Computed properties of Sr2AgCd (Amm2)

This crystal was derived from Sr2AgZn (Amm2) by replacing Zn by Cd.

The geometry is from r2SCAN (our DFT code, 500 eV cutoff) under symmetry constraints. Values from the hybrid HSE06 (our DFT code), PBEsol (our DFT code) and the machine-learned potential PET-OMAD-S follow a separate relaxation.

Computing times, on virtual CPUs of a shared AMD EPYC server
Method | k-points | One run
r2SCAN (our DFT code) | 9×10×10 | 2.2 min on 1 CPU
PBEsol (our DFT code) | 9×10×10 | 66 s on 1 CPU
TPSS (VASP) | 9×10×10 | not given
MN15-L (VASP) | 9×10×10 | not given
HSE06 (our DFT code) | 7×8×8 | 67 s on 6 CPUs
PET-OMAD-S | n/a | under 1 s on 1 CPU
One run is the wall time to compute the 4-atom cell from scratch, at fixed geometry with those k-points, plus any analysis of its bands, orbitals and charges, which differs between methods.

The Fermi velocity is from interpolated bands, which at times puts it 10 to 20% too low. HSE06 tends to make a metal's bands too wide and its moments too large, so a GGA is often nearer to measurement. The density of states is a broadened average over interpolated bands, and can be 20% or more from the value at the Fermi level itself.

The crystal is orthorhombic (Amm2). Its primitive cell in POSCAR format:
Sr2AgCd
1.0
4.7675 0 0
0 2.3103 6.128
0 -2.3103 6.128
Cd Sr Ag
1 2 1
Direct
0.5 0.4243 0.4243
0 0.0005 0.0005
0.5 0.7153 0.7153
0 0.2896 0.2896

Property | r2SCAN | HSE06 | PBEsol | PET-OMAD-S
Formation energy (eV/atom) | −0.299 | −0.273 | −0.278 | −0.269
Volume per atom (Å³) | 33.75 | 34.82 | 32.19 | 32.30
Bulk modulus (GPa) | n/a | 24 | 29 | 26
Density of states at E_F (states/eV per atom) | 0.68 | 0.63 | 0.68 | n/a
Shear modulus (GPa) | n/a | 10 | 12 | 12
Debye temperature from elasticity (K) | n/a | 146 | 163 | 160
Highest phonon at Γ (cm⁻¹) | 120 | 114 | 125 | 123
Mean Fermi velocity (10⁵ m/s) | 4.5 | 5.1 | 4.3 | n/a

It has no band gap in r2SCAN, and the states at the Fermi level are mainly Sr d, Sr s and Cd p. It has none in HSE06 either.

At 0 K, r2SCAN finds no imaginary vibration at the zone centre.